Relaxed structures: ZrAuZn2

Films of ZrAuZn2 with (110) faces were cut to different thicknesses. Each has the bulk's composition, and bare surfaces. The in-plane lattice was held at the bulk's, and all atoms relaxed.

ZrAuZn2 (F-43m), relaxed in PBEsol:
{"group": "F-43m", "cell": {"a": 6.425}, "sites": [["Au", "4c", 0.25, 0.25, 0.25], ["Zn", "4b", 0, 0, 0.5], ["Zn", "4d", 0.25, 0.25, 0.75], ["Zr", "4a", 0, 0, 0]]}

ZrAuZn2 (F-43m), relaxed in r2SCAN+rVV10+SOC:
{"group": "F-43m", "cell": {"a": 6.436}, "sites": [["Au", "4c", 0.25, 0.25, 0.25], ["Zn", "4b", 0, 0, 0.5], ["Zn", "4d", 0.25, 0.25, 0.75], ["Zr", "4a", 0, 0, 0]]}

The (110) surface of ZrAuZn2 (F-43m), 4.5 Å film, relaxed in r2SCAN:
8
Lattice="6.4697 0 0 0 4.5747 0 0 0 15.2716" pbc="T T F"
Zn 1.736 0 6.078
Au 4.631 0 6.203
Zn 0.106 2.287 6.407
Zr 3.232 2.287 7.038
Zr 6.467 0 8.233
Zn 3.341 0 8.865
Au 1.396 2.287 9.069
Zn 4.971 2.287 9.193

The (110) surface of ZrAuZn2 (F-43m), 4.5 Å film, relaxed in PBEsol:
8
Lattice="6.4245 0 0 0 4.5428 0 0 0 15.2716" pbc="T T F"
Zn 1.73 0 6.091
Au 4.614 0 6.226
Zn 0.066 2.271 6.434
Zr 3.227 2.271 7.033
Zr 0.014 0 8.238
Zn 3.278 0 8.837
Au 1.402 2.271 9.045
Zn 4.943 2.271 9.18

The (110) surface of ZrAuZn2 (F-43m), 6.8 Å film, relaxed in r2SCAN:
12
Lattice="6.4697 0 0 0 4.5747 0 0 0 17.5432" pbc="T T F"
Zn 1.339 0 6.006
Zr 3.216 2.287 6.524
Au 4.87 0 6.635
Zn 0.107 2.287 6.578
Zr 0.175 0 8.772
Zn 3.225 0 8.772
Au 1.759 2.287 8.772
Zn 4.891 2.287 8.772
Au 4.87 0 10.909
Zn 0.107 2.287 10.966
Zr 3.216 2.287 11.019
Zn 1.339 0 11.537

The (110) surface of ZrAuZn2 (F-43m), 6.8 Å film, relaxed in PBEsol:
12
Lattice="6.4245 0 0 0 4.5428 0 0 0 17.5432" pbc="T T F"
Zn 1.37 0 6.081
Zr 3.214 2.271 6.539
Au 4.833 0 6.637
Zn 0.074 2.271 6.601
Zr 0.155 0 8.772
Zn 3.192 0 8.772
Au 1.738 2.271 8.772
Zn 4.845 2.271 8.772
Au 4.833 0 10.907
Zn 0.074 2.271 10.942
Zr 3.214 2.271 11.004
Zn 1.37 0 11.462

The (110) surface of ZrAuZn2 (F-43m), 9.1 Å film, relaxed in r2SCAN:
16
Lattice="6.4697 0 0 0 4.5747 0 0 0 19.8149" pbc="T T F"
Zn 1.413 0 5.914
Au 4.721 0 6.516
Zn 0.138 2.287 6.564
Zr 3.091 2.287 6.595
Zr 0.164 0 8.515
Zn 3.246 0 8.792
Zn 4.856 2.287 8.805
Au 1.781 2.287 9.004
Au 5.016 0 10.811
Zn 1.621 0 11.01
Zn 0.011 2.287 11.023
Zr 3.399 2.287 11.3
Zr 6.326 0 13.22
Zn 3.373 0 13.251
Au 1.486 2.287 13.299
Zn 4.648 2.287 13.9

The (110) surface of ZrAuZn2 (F-43m), 9.1 Å film, relaxed in PBEsol:
16
Lattice="6.4245 0 0 0 4.5428 0 0 0 19.8149" pbc="T T F"
Zn 1.444 0 5.957
Au 4.691 0 6.51
Zn 0.121 2.271 6.59
Zr 3.083 2.271 6.645
Zr 0.153 0 8.503
Zn 3.208 0 8.76
Zn 4.826 2.271 8.849
Au 1.748 2.271 9.029
Au 4.96 0 10.786
Zn 1.614 0 10.966
Zn 6.42 2.271 11.055
Zr 3.365 2.271 11.312
Zn 3.333 0 13.224
Zr 6.295 0 13.169
Au 1.479 2.271 13.305
Zn 4.656 2.271 13.858

The (110) surface of ZrAuZn2 (F-43m), 11.4 Å film, relaxed in r2SCAN:
20
Lattice="6.4697 0 0 0 4.5747 0 0 0 22.0865" pbc="T T F"
Zn 1.334 0 5.92
Zn 0.133 2.287 6.482
Au 4.704 0 6.581
Zr 3.082 2.287 6.566
Zr 0.102 0 8.613
Zn 4.91 2.287 8.649
Zn 3.278 0 8.882
Au 1.675 2.287 8.877
Zn 1.605 0 11.043
Au 5.062 0 11.043
Zn 0.034 2.287 11.043
Zr 3.387 2.287 11.043
Zn 3.278 0 13.205
Au 1.675 2.287 13.209
Zn 4.91 2.287 13.438
Zr 0.102 0 13.473
Au 4.704 0 15.506
Zr 3.082 2.287 15.52
Zn 0.133 2.287 15.605
Zn 1.334 0 16.167

The (110) surface of ZrAuZn2 (F-43m), 11.4 Å film, relaxed in PBEsol:
20
Lattice="6.4245 0 0 0 4.5428 0 0 0 22.0865" pbc="T T F"
Zn 1.351 0 5.978
Zn 0.115 2.271 6.518
Au 4.689 0 6.604
Zr 3.078 2.271 6.603
Zr 0.097 0 8.642
Zn 4.876 2.271 8.682
Zn 3.243 0 8.875
Au 1.656 2.271 8.888
Zn 1.596 0 11.043
Au 5.002 0 11.043
Zn 0.023 2.271 11.043
Zr 3.353 2.271 11.043
Zn 3.243 0 13.212
Au 1.656 2.271 13.199
Zr 0.097 0 13.444
Zn 4.876 2.271 13.405
Au 4.689 0 15.482
Zr 3.078 2.271 15.483
Zn 0.115 2.271 15.569
Zn 1.351 0 16.109

The (110) surface of ZrAuZn2 (F-43m), 11.4 Å film, relaxed in r2SCAN+rVV10+SOC:
20
Lattice="6.4363 0 0 0 4.5512 0 0 0 22.0865" pbc="T T F"
Zn 1.292 0 5.919
Zn 0.107 2.276 6.495
Au 4.698 0 6.612
Zr 3.072 2.276 6.567
Zr 0.11 0 8.639
Zn 4.882 2.276 8.657
Zn 3.267 0 8.884
Au 1.677 2.276 8.876
Zn 1.609 0 11.043
Au 5.036 0 11.043
Zn 0.045 2.276 11.043
Zr 3.373 2.276 11.043
Zn 3.267 0 13.202
Au 1.677 2.276 13.21
Zr 0.11 0 13.447
Zn 4.882 2.276 13.43
Au 4.698 0 15.474
Zr 3.072 2.276 15.519
Zn 0.107 2.276 15.591
Zn 1.292 0 16.167
